Relaxed structures: Fe3Ge

The outermost plane of Fe on both faces of a (111) film of Fe3Ge was replaced by Ni, Os or Pt. The film has 16 atoms in its cell. They relaxed, at the in-plane lattice that an earlier step gave it.

A (111) film of Fe3Ge, about 8 Å thick, spin-polarized, relaxed in PBEsol (GPAW):
16
Lattice="5.087 0 0 -2.5435 4.4054 0 0 0 19.2303" pbc="T T F"
Ge 2.543 1.468 6.29
Fe 0 1.447 6.557
Fe -1.29 3.682 6.557
Fe 1.29 3.682 6.557
Fe 1.284 0.741 8.56
Fe 3.803 0.741 8.56
Ge 0 2.937 8.598
Fe 2.543 2.923 8.56
Ge 0 0 10.633
Fe 2.543 0.014 10.67
Fe 1.284 2.196 10.67
Fe 3.803 2.196 10.67
Fe 0 1.49 12.673
Fe -1.253 3.661 12.673
Fe 1.253 3.661 12.673
Ge 2.543 1.468 12.94

A (111) film of Fe3Ge, about 8 Å thick, with Ni for the outermost Fe, spin-polarized, relaxed in PBEsol (GPAW):
16
Lattice="5.087 0 0 -2.5435 4.4054 0 0 0 19.6511" pbc="T T F"
Ge 2.543 1.468 6.625
Ni 0 1.469 6.804
Ni -1.272 3.671 6.804
Ni 1.272 3.671 6.804
Fe 1.294 0.747 8.785
Fe 3.793 0.747 8.785
Ge 0 2.937 8.79
Fe 2.543 2.912 8.785
Ge 0 0 10.861
Fe 2.543 0.025 10.866
Fe 1.294 2.19 10.866
Fe 3.793 2.19 10.866
Ni 0 1.468 12.847
Ni -1.272 3.671 12.847
Ni 1.272 3.671 12.847
Ge 2.543 1.468 13.026

A (111) film of Fe3Ge, about 8 Å thick, with Os for the outermost Fe, spin-polarized, relaxed in PBEsol (GPAW):
16
Lattice="5.087 0 0 -2.5435 4.4054 0 0 0 19.6511" pbc="T T F"
Ge 2.543 1.468 6.366
Os 0 1.469 6.613
Os -1.271 3.671 6.613
Os 1.271 3.671 6.613
Fe 1.317 0.76 8.711
Fe 3.77 0.76 8.711
Fe 2.543 2.885 8.711
Ge 0 2.937 8.916
Ge 0 0 10.735
Fe 2.543 0.052 10.94
Fe 1.317 2.177 10.94
Fe 3.77 2.177 10.94
Os 0 1.468 13.038
Os -1.272 3.671 13.038
Os 1.272 3.671 13.038
Ge 2.543 1.468 13.285

A (111) film of Fe3Ge, about 8 Å thick, with Pt for the outermost Fe, spin-polarized, relaxed in PBEsol (GPAW):
16
Lattice="5.087 0 0 -2.5435 4.4054 0 0 0 19.6511" pbc="T T F"
Ge 2.543 1.468 6.398
Pt 0 1.471 6.529
Pt -1.27 3.67 6.529
Pt 1.27 3.67 6.529
Fe 1.326 0.766 8.704
Fe 3.761 0.766 8.704
Fe 2.543 2.874 8.704
Ge 0 2.937 8.938
Ge 0 0 10.713
Fe 2.543 0.063 10.948
Fe 1.326 2.171 10.948
Fe 3.761 2.171 10.948
Pt 0 1.466 13.123
Pt -1.274 3.672 13.123
Pt 1.274 3.672 13.123
Ge 2.543 1.468 13.253
